Computed properties of KScPBr (R3m)

The starting structure is that of EuTe (Fm-3m), with Te replaced by equal parts of P and Br and Eu replaced by equal parts of K and Sc in one ordered arrangement.

VASP relaxed the cell in PBE, with PBE PAW potentials (P, K_sv, Sc_sv, Br), a 450 eV cutoff, Gaussian smearing of 0.02 eV. That geometry also served for the hybrid HSE06 (VASP). A copy was also relaxed with the machine-learned potential MACE-MPA-0 and r2SCAN (VASP).

Computing times, on virtual CPUs of a shared server
Method | k-points | Work | Runs | Total CPU time
PBE (VASP) | 8×8×8 | 6 cells of 4 atoms, relaxed, some with phonons, elastic constants and permittivity | 154 | 8.2 h
r2SCAN (VASP) | 8×8×8 | 6 cells of 4 atoms, relaxed | 32 | 70 min
HSE06 (VASP) | 4×4×4 | 6 cells of 4 atoms, fixed geometry | 6 | 55 min
MACE-MPA-0 | n/a | 6 cells of 4 atoms, relaxed, some with phonons and elastic constants | 218 | 1.2 min
This crystal was computed as one of a series. A total includes any relaxation, mostly from another method's geometry, and further runs for band edges, spin states, other properties or references, whose cells and meshes can differ.

The formation energy's elemental references include the Br2 molecule and orthorhombic P.

data_KScPBr
_symmetry_space_group_name_H-M 'R3m'
_symmetry_Int_Tables_number 160
_cell_length_a 4.03
_cell_length_b 4.03
_cell_length_c 23.165
_cell_angle_alpha 90
_cell_angle_beta 90
_cell_angle_gamma 120
loop_
_atom_site_label
_atom_site_fract_x
_atom_site_fract_y
_atom_site_fract_z
P1 0 0 0.2707
K1 0 0 0.5083
Sc1 0 0 0.9848
Br1 0 0 0.7362

Band gap (eV): PBE gives 2.12, HSE06 gives 3.08, r2SCAN gives 2.45
Formation energy (eV/atom): PBE gives −1.291, MACE-MPA-0 gives −1.333, r2SCAN gives −1.514
Volume per atom (Å³): PBE gives 27.15, MACE-MPA-0 gives 27.50, r2SCAN gives 26.71
Mean static permittivity: PBE gives 14.2
Bulk modulus (GPa): PBE gives 34, MACE-MPA-0 gives 37
Harmonic-mean electron mass (m_e): PBE gives 1.429
Mean electronic permittivity: PBE gives 5.97

In PBE the gap is nearly direct; the valence edge is mainly Sc d and P p; the conduction edge is mainly Sc d.

At 0 K, PBE finds no imaginary vibration at the zone centre.